Relaxed structures: AuCuSn2

Films of AuCuSn2 with (010) faces were cut to different thicknesses. Each has the bulk's composition, and bare surfaces. Indices refer to the conventional cell of the ordered crystal (Imm2). On the hexagonal axes of the simpler crystal in which Cu and Au aren't told apart, (010) is of the type {0001}. The in-plane lattice was held at the bulk's, and all atoms relaxed.

The (010) surface of AuCuSn2 (Imm2), 5.3 Å film, relaxed in PBE (VASP):
8
Lattice="7.437 0 0 0 4.3484 0 0 0 18.1161" pbc="T T F"
Sn 4.832 0 6.618
Au 0.035 0 7.576
Cu 3.739 2.174 7.822
Sn 2.584 0 9.058
Sn 6.235 2.174 9.058
Cu 3.739 2.174 10.294
Au 0.035 0 10.54
Sn 4.832 0 11.498
